Trigonal Ru5Ge from first principles

Ru5Ge was built from Fe5Ge (P-3m1) by replacing Fe by Ru.

Method
The geometry is from r2SCAN (our DFT code, 500 eV cutoff) under symmetry constraints. Values from the hybrid HSE06 (our DFT code), the machine-learned potential PET-OMat-S and LDA (VASP) follow a separate relaxation.

Computing times, on virtual CPUs of a shared AMD EPYC server
Method | k-points | One run
r2SCAN (our DFT code) | 10×10×7 | 44 s on 1 CPU
r2SCAN (VASP) | 10×10×7 | not given
LDA (VASP) | 10×10×7 | not given
revTPSS (VASP) | 10×10×7 | not given
HSE06 (our DFT code) | 8×8×6 | 38 s on 4 CPUs
PET-OMat-S | n/a | under 1 s on 1 CPU
PBEsol+DMFT (w2dynamics) | 12×12×8 | not given
One run is the wall time to compute the 6-atom cell from scratch, at fixed geometry with those k-points, plus any analysis of its bands, orbitals and charges, which differs between methods. DMFT's k-points and times are for primitive cells, which can have fewer atoms, and one run covers its bands and all the iterations of its loop.

A machine-learned potential finds that this structure, once disturbed, distorts and gains at least 165 meV per atom. HSE06 tends to make a metal's bands too wide and its moments too large, so a GGA is often nearer to measurement. The density of states is a broadened average over interpolated bands, and can be 20% or more from the value at the Fermi level itself.

Structure
data_Ru5Ge
_symmetry_space_group_name_H-M 'P-3m1'
_symmetry_Int_Tables_number 164
_cell_length_a 4.257
_cell_length_b 4.257
_cell_length_c 5.303
_cell_angle_alpha 90
_cell_angle_beta 90
_cell_angle_gamma 120
loop_
_atom_site_label
_atom_site_fract_x
_atom_site_fract_y
_atom_site_fract_z
Ru1 0 0 0
Ru2 0.3333 0.6667 0.1211
Ru3 0.6667 0.3333 0.3702
Ge1 0 0 0.5

Properties
Formation energy (eV/atom): r2SCAN gives 0.247, HSE06 gives 0.235, PET-OMat-S gives 0.240, LDA gives 0.242
Volume per atom (Å³): r2SCAN gives 13.87, HSE06 gives 13.61, PET-OMat-S gives 14.13, LDA gives 13.47
Density of states at E_F (states/eV per atom): r2SCAN gives 1.12, HSE06 gives 0.79, LDA gives 1.12
Highest phonon at Γ (cm⁻¹): r2SCAN gives 237, HSE06 gives 240, PET-OMat-S gives 221

It has no band gap in r2SCAN, and the states at the Fermi level are mainly Ru d. It has none in HSE06 either. Dynamical mean-field theory (PBEsol+DMFT in w2dynamics; U = 4.7 eV and J = 0.62 eV on Ru d) describes the paramagnet at 600 K. Such results depend on U and J. The paramagnet is a Fermi liquid. It has a mass enhancement of 1.3 and no large unscreened d moment.

Stability
At 0 K, r2SCAN finds it unstable, with imaginary vibration at the zone centre (down to 113i cm⁻¹). In r2SCAN it is unstable against its elements.